NbRu4Al3 (P4/mmm)

NbRu4Al3 was derived from MoRu4Al3 (P4/mmm) by replacing Mo by Nb.

Method
We optimised the atoms and lattice with plane-wave r2SCAN in our DFT code, keeping the symmetry. For comparison we relaxed it with the hybrid HSE06 (our DFT code), PBEsol (our DFT code) and the machine-learned potential PET-OMAD-S.

Computing times, on virtual CPUs of a shared AMD EPYC server
Method | k-points | One run
r2SCAN (our DFT code) | 8×8×6 | 43 s on 1 CPU
PBEsol (our DFT code) | 8×8×6 | 31 s on 1 CPU
LAK (VASP) | 8×8×6 | not given
OFR2 (VASP) | 8×8×6 | not given
HSE06 (our DFT code) | 7×7×5 | 54 s on 4 CPUs
HISS (our DFT code) | 7×7×5 | 58 s on 4 CPUs
PET-OMAD-S | n/a | under 1 s on 1 CPU
One run is the wall time to compute the 8-atom cell from scratch, at fixed geometry with those k-points, plus any analysis of its bands, orbitals and charges, which differs between methods.

HSE06 tends to make a metal's bands too wide and its moments too large, so a GGA is often nearer to measurement. The density of states is a broadened average over interpolated bands, and can be 20% or more from the value at the Fermi level itself.

Properties
Formation energy (eV/atom): r2SCAN gives −0.748, HSE06 gives −0.892, PBEsol gives −0.651, PET-OMAD-S gives −0.659
Volume per atom (Å³): r2SCAN gives 13.91, HSE06 gives 13.73, PBEsol gives 13.76, PET-OMAD-S gives 13.73
Bulk modulus (GPa): r2SCAN gives 233, HSE06 gives 241, PBEsol gives 234, PET-OMAD-S gives 213
Density of states at E_F (states/eV per atom): r2SCAN gives 0.51, HSE06 gives 0.32, PBEsol gives 0.55
Shear modulus (GPa): r2SCAN gives 119, HSE06 gives 126, PBEsol gives 115, PET-OMAD-S gives 104
Debye temperature from elasticity (K): r2SCAN gives 512, HSE06 gives 525, PBEsol gives 503, PET-OMAD-S gives 479
Highest phonon at Γ (cm⁻¹): HSE06 gives 378, PBEsol gives 362, PET-OMAD-S gives 351

It has no band gap in r2SCAN, and the states at the Fermi level are mainly Ru d. It has none in HSE06 or HISS either.

Stability
At 0 K, PBEsol finds no imaginary vibration at the zone centre.

Structure
The crystal is tetragonal (P4/mmm). Its primitive cell in fractional coordinates:
a, b, c = 4.287, 4.287, 6.052 Å; α, β, γ = 90°, 90°, 90°
Al 0 0 0.5
Al 0.5 0.5 0
Al 0.5 0.5 0.5
Nb 0 0 0
Ru 0 0.5 0.2558
Ru 0 0.5 0.7442
Ru 0.5 0 0.2558
Ru 0.5 0 0.7442